Relaxed structures: IrCo2

Films of IrCo2 with (001) faces were cut to different thicknesses. Each has the bulk's composition, and bare surfaces. Indices refer to the conventional cell of the ordered crystal (C2/m). On the hexagonal axes of the simpler crystal in which Co and Ir aren't told apart, (001) is of the type {10-11}. The in-plane lattice was held at the bulk's, and all atoms relaxed.

IrCo2 (C2/m), spin-polarized, relaxed in PBEsol (VASP):
{"group": "C2/m", "cell": {"a": 9.264, "b": 2.606, "c": 6.038, "beta": 105.32}, "sites": [["Co", "4i", 0.0274, 0, 0.2937], ["Co", "4i", 0.1361, 0.5, 0.0266], ["Ir", "4i", 0.1909, 0.5, 0.6433]]}

IrCo2 (C2/m), spin-polarized, relaxed in GAM (VASP) (doubtful):
{"group": "C2/m", "cell": {"a": 9.476, "b": 2.653, "c": 6.17, "beta": 105.58}, "sites": [["Co", "4i", 0.0285, 0, 0.2896], ["Co", "4i", 0.1389, 0.5, 0.028], ["Ir", "4i", 0.1884, 0.5, 0.6373]]}

The (001) surface of IrCo2 (C2/m), 5.8 Å film, spin-polarized, relaxed in PBEsol (VASP):
6
Lattice="2.6057 0 0 -1.3029 4.632 0 0 0 17.1553" pbc="T T F"
Ir 0 3.894 6.538
Co 0 1.384 6.871
Co 1.303 2.803 8.428
Co 1.303 0.389 8.727
Co 0 1.809 10.285
Ir 1.303 3.93 10.617

The (001) surface of IrCo2 (C2/m), 5.8 Å film, spin-polarized, relaxed in GAM (VASP):
6
Lattice="2.6528 0 0 -1.3264 4.7356 0 0 0 17.1553" pbc="T T F"
Ir 0 3.976 6.456
Co 0 1.426 6.877
Co 1.326 2.913 8.433
Co 1.326 0.351 8.722
Co 0 1.838 10.278
Ir 1.326 4.023 10.699

The (001) surface of IrCo2 (C2/m), 11.6 Å film, spin-polarized, relaxed in PBEsol (VASP):
12
Lattice="2.6057 0 0 -1.3029 4.632 0 0 0 22.979" pbc="T T F"
Ir 0 3.897 6.538
Co 0 1.388 6.873
Co 1.303 2.815 8.405
Co 1.303 0.387 8.716
Co 0 1.81 10.287
Ir 1.303 3.926 10.66
Ir 1.303 0.862 12.319
Co 0 2.979 12.692
Co 1.303 4.401 14.263
Co 1.303 1.974 14.574
Co 0 3.4 16.106
Ir 0 0.892 16.441

The (001) surface of IrCo2 (C2/m), 11.6 Å film, spin-polarized, relaxed in GAM (VASP) (doubtful):
12
Lattice="2.6528 0 0 -1.3264 4.7356 0 0 0 22.979" pbc="T T F"
Ir 0 3.96 6.389
Co 0 1.411 6.82
Co 1.326 2.894 8.35
Co 1.326 0.331 8.663
Co 0 1.824 10.233
Ir 1.326 3.997 10.676
Ir 1.326 0.898 12.303
Co 0 3.072 12.746
Co 1.326 4.564 14.316
Co 1.326 2.002 14.629
Co 0 3.485 16.159
Ir 0 0.935 16.59

The (001) surface of IrCo2 (C2/m), 17.5 Å film, spin-polarized, relaxed in PBEsol (VASP):
18
Lattice="2.6057 0 0 -1.3029 4.632 0 0 0 28.8028" pbc="T T F"
Ir 0 3.897 6.534
Co 0 1.389 6.868
Co 1.303 2.815 8.401
Co 1.303 0.387 8.712
Co 0 1.809 10.286
Ir 1.303 3.926 10.656
Ir 1.303 0.855 12.319
Co 0 2.979 12.694
Co 1.303 4.412 14.247
Co 1.303 1.973 14.555
Co 0 3.406 16.108
Ir 0 0.897 16.484
Ir 1.303 2.459 18.146
Co 0 4.575 18.517
Co 0 1.366 20.09
Co 1.303 3.569 20.402
Co 1.303 0.364 21.935
Ir 0 2.488 22.269

The (001) surface of IrCo2 (C2/m), 17.5 Å film, spin-polarized, relaxed in GAM (VASP) (doubtful):
18
Lattice="2.6528 0 0 -1.3264 4.7356 0 0 0 28.8028" pbc="T T F"
Ir 0 3.951 6.327
Co 0 1.402 6.757
Co 1.326 2.885 8.286
Co 1.326 0.322 8.6
Co 0 1.814 10.172
Ir 1.326 3.987 10.612
Ir 1.326 0.881 12.242
Co 0 3.055 12.679
Co 1.326 4.535 14.236
Co 1.326 1.993 14.567
Co 0 3.472 16.124
Ir 0 0.911 16.561
Ir 1.326 2.54 18.191
Co 0 4.713 18.631
Co 0 1.47 20.203
Co 1.326 3.642 20.516
Co 1.326 0.39 22.046
Ir 0 2.577 22.476
